Relaxed structures: Ir

In pure Ir, a fraction x of the Ir atoms was replaced by Rh. Every composition used one cell of 4 atoms, and the atoms and the lattice relaxed.

Ir3Rh (Pm-3m), relaxed in PBEsol (VASP):
{"group": "Pm-3m", "cell": {"a": 3.819}, "sites": [["Ir", "3c", 0, 0.5, 0.5], ["Rh", "1a", 0, 0, 0]]}

Ir3Rh (Pm-3m), relaxed in PBE (CP2K):
{"group": "Pm-3m", "cell": {"a": 3.856}, "sites": [["Ir", "3c", 0, 0.5, 0.5], ["Rh", "1a", 0, 0, 0]]}

IrRh (P4/mmm), relaxed in PBEsol (VASP):
{"group": "P4/mmm", "cell": {"a": 2.689, "c": 3.809}, "sites": [["Ir", "1d", 0.5, 0.5, 0.5], ["Rh", "1a", 0, 0, 0]]}

IrRh (P4/mmm), relaxed in LDA (Quantum ESPRESSO):
{"group": "P4/mmm", "cell": {"a": 2.674, "c": 3.789}, "sites": [["Ir", "1d", 0.5, 0.5, 0.5], ["Rh", "1a", 0, 0, 0]]}

IrRh (P4/mmm), relaxed in SCAN (VASP):
{"group": "P4/mmm", "cell": {"a": 2.67, "c": 3.797}, "sites": [["Ir", "1d", 0.5, 0.5, 0.5], ["Rh", "1a", 0, 0, 0]]}

IrRh3 (Pm-3m), relaxed in PBEsol (VASP):
{"group": "Pm-3m", "cell": {"a": 3.791}, "sites": [["Ir", "1b", 0.5, 0.5, 0.5], ["Rh", "3d", 0, 0, 0.5]]}

IrRh3 (Pm-3m), relaxed in PBE (CP2K):
{"group": "Pm-3m", "cell": {"a": 3.844}, "sites": [["Ir", "1b", 0.5, 0.5, 0.5], ["Rh", "3d", 0, 0, 0.5]]}
